Magnetic moments of Ta2CoB2 (P4/mbm)

The starting structure is that of Ta2OsB2 (P4/mnc), with Os replaced by Co.

VASP relaxed the atoms and the lattice in PBE, with PBE PAW potentials (B, Co, Ta_pv), a 520 eV cutoff, Gaussian smearing of 0.1 eV and 5×5×4 k-points along the computed cell's own vectors. The spins are collinear and spin–orbit coupling is left out, so no moment has an orbital part. An atom's moment is the part within a sphere round it, so the atoms' moments needn't add up to the cell's. In a test, such moments on V to Ni lay typically 0.2 to 0.4 μB from measured ordered moments. In a test, a search of spin orders like the one below ended with antiparallel spins for three in four known antiferromagnets, and with parallel ones for seven in eight ferromagnets.

Computing times, on virtual CPUs of a shared server
Method | k-points | Work | Runs | Total CPU time
PBE (VASP) | 5×5×4 | 1 cell of 20 atoms, relaxed | 7 | 77 min
A total includes any relaxation, mostly from another method's geometry, and further runs for band edges, spin states, other properties or references, whose cells and meshes can differ.

The PBE formation energy is against the pure elements, each relaxed by the same method, and has no fitted corrections. In a test on known compounds, such values lay typically 0.05 eV per atom from measured enthalpies, and over 0.18 in one case of ten. It doesn't show whether the crystal is stable against other compounds.

Net spin moment of the 20-atom cell: PBE gives 0.00 μB
Formation energy: PBE gives −0.653 eV/atom
Volume: PBE gives 11.25 Å³ per atom

In PBE the state given has antiparallel spins that cancel, and no gap or one of under 0.1 eV. Its spins started with sizes of 2.5 μB on Co. The crystal was first relaxed from a start with parallel spins, and two other patterns of signs were then tried at that geometry. The lower lay 9 meV per atom of Co below the first state, so it was relaxed in its turn and is the one given. The first had parallel spins, with a net moment of 4.72 μB for this cell. So small a difference leaves the true order open. The relaxation kept the symmetry of the atoms and their starting spins. Any distortions of under 0.02 Å were then averaged out. The crystal started in the space group P4/mnc and ended in P4/mbm. That change may belong to this one state at 0 K, and need not be seen in a sample.

The crystal is tetragonal (P4/mbm). Its 20-atom cell in fractional coordinates:
a, b, c = 5.788, 5.788, 6.715 Å; α, β, γ = 90°, 90°, 90°
B 0.3886 0.8886 0.25
B 0.6114 0.1114 0.25
B 0.1114 0.3886 0.75
B 0.8886 0.6114 0.75
B 0.8886 0.6114 0.25
B 0.1114 0.3886 0.25
B 0.3886 0.8886 0.75
B 0.6114 0.1114 0.75
Co 0.5 0.5 0.25
Co 0 0 0.75
Co 0.5 0.5 0.75
Co 0 0 0.25
Ta 0.6807 0.8193 0.5
Ta 0.3193 0.1807 0.5
Ta 0.8193 0.3193 0
Ta 0.1807 0.6807 0
Ta 0.8193 0.3193 0.5
Ta 0.1807 0.6807 0.5
Ta 0.3193 0.1807 0
Ta 0.6807 0.8193 0

Spin moments in μB, in the same order of atoms:
PBE: 0.00 0.00 0.00 0.00 0.00 0.00 0.00 0.00 1.07 1.07 −1.07 −1.07 0.00 0.00 0.00 0.00 0.00 0.00 0.00 0.00